Cr3Co4 (I4/mmm)

Cr3Co4 was built from Cr3Mn4 (I4/mmm) by replacing Mn by Co.

How was it computed?
Structure relaxed by r2SCAN in the program VASP. Also run on that structure: optPBE-vdW (VASP). Relaxed separately: PBEsol (VASP) and the machine-learned potential PET-OMat-S.

Computing times, on virtual CPUs of a shared AMD EPYC server
Method | k-points | One run
r2SCAN (VASP) | 13×13×13 | 11 min on 16 CPUs
PBEsol (VASP) | 13×13×13 | 3.1 min on 16 CPUs
optPBE-vdW (VASP) | 13×13×13 | 6.9 min on 6 CPUs
PET-OMat-S | n/a | under 1 s on 1 CPU
One run is the wall time to compute the 7-atom cell from scratch, at fixed geometry with those k-points, plus any analysis of its bands, orbitals and charges, which differs between methods.

A machine-learned potential finds that this structure, once disturbed, distorts and gains at least 50 meV per atom. The last r2SCAN run on this cell left a force of 0.10 eV/Å and a stress of 1.0 GPa, so it isn't at rest in the electronic state that this run found. r2SCAN tends to overstate a metal's moments. optPBE-vdW is a nonlocal van der Waals functional whose exchange was fitted to molecular dimers. The density of states is a broadened average over interpolated bands, and can be 20% or more from the value at the Fermi level itself. Bulk Cr3Co4 was computed with parallel spins. At its relaxed geometry under PBEsol, one antiparallel start ends about 20 meV per magnetic atom higher, and no other order was tried. That test may not hold for r2SCAN, which finds much larger moments.

Where are the atoms?
The crystal is tetragonal (I4/mmm). Its primitive cell in POSCAR format:
Cr3Co4
1.0
0 -2.8383 0
-2.8383 0 0
1.4192 -1.4192 -9.8338
Cr Co
3 4
Direct
0 0 0
0.2834 0.7166 0.4331
0.7166 0.2834 0.5669
0.1425 0.8575 0.715
0.8575 0.1425 0.285
0.4266 0.5734 0.1469
0.5734 0.4266 0.8531

What is known of its stability?
At 0 K, PET-OMat-S finds almost no stiffness against one strain. In r2SCAN it is unstable against its elements.

What does the calculation predict?
Method | Formation energy (eV/atom) | Spin moment per atom (μB) | Volume per atom (Å³) | Density of states at E_F (states/eV per atom)
r2SCAN | 0.237 | 1.44 | 11.32 | 1.07
PBEsol | 0.164 | 0.73 | 10.68 | 1.48
PET-OMat-S | 0.172 | n/a | 11.14 | n/a
optPBE-vdW | n/a | 0.98 | n/a | 1.51

It has no band gap in r2SCAN, and the states at the Fermi level are mainly Cr d and Co d. The force field MEAM has no result, as it relaxes the crystal to another structure.